Ge2BiSbS5 (Cm)

Ge2BiSbS5 was derived from Ge2BiSbTe5 (Cm; itself made from Ge2Sb2Te5 by substitution) by replacing Te by S.

Structure relaxed by PBEsol in the program GPAW. Also run on that structure: the hybrid HSE03 (VASP) and mBJ (VASP). Relaxed separately: the machine-learned potential PET-OMat-S.

Computing times, on virtual CPUs of a shared server
Method | k-points | One run
PBEsol (GPAW) | 5×5×4 | 5.4 min on 2 CPUs
mBJ (VASP) | 5×5×4 | not given
HSE03 (VASP) | 3×3×2 | not given
PET-OMat-S | n/a | under 1 s on 1 CPU
One run is the wall time to compute the 9-atom cell from scratch, at fixed geometry with those k-points, plus any analysis of its bands, orbitals and charges, which differs between methods.

A machine-learned potential finds that this structure, once disturbed, distorts and gains at least 7 meV per atom. Spin-orbit coupling is left out of the properties listed below, though the crystal holds Bi. The formation energy's elemental references include the S8 molecule.

The crystal is monoclinic (Cm). Its primitive cell in extended XYZ format, in Å:
9
Lattice="-1.2238 2.4358 6.227 1.0091 -2.5323 6.227 5.6876 2.5563 -6.2687" pbc="T T T"
Ge -0.063 -0.029 6.103
Ge 1.039 0.467 2.294
Sb 3.216 1.445 7.598
S 3.255 1.463 1.276
S 4.556 2.047 -2.49
S 0.027 0.012 0.13
S 1.002 0.45 8.586
S 1.999 0.899 5.11
Bi 2.354 1.058 -1.341

Ge has 6 S at 2.43 to 3.01 Å; Bi has 6 S at 2.67 to 2.95 Å; Sb has 6 S at 2.62 to 2.82 Å.

Property | Method and value
Band gap (eV) | PBEsol gives 0.17, HSE03 gives 0.38, mBJ gives 0.45
Formation energy (eV/atom) | PBEsol gives −0.286, PET-OMat-S gives −0.234
Volume per atom (Å³) | PBEsol gives 23.05, PET-OMat-S gives 25.56
Harmonic-mean hole mass (m_e) | mBJ gives 0.20

At 0 K, PET-OMat-S finds it unstable, with imaginary vibration at the zone centre (down to 111i cm⁻¹).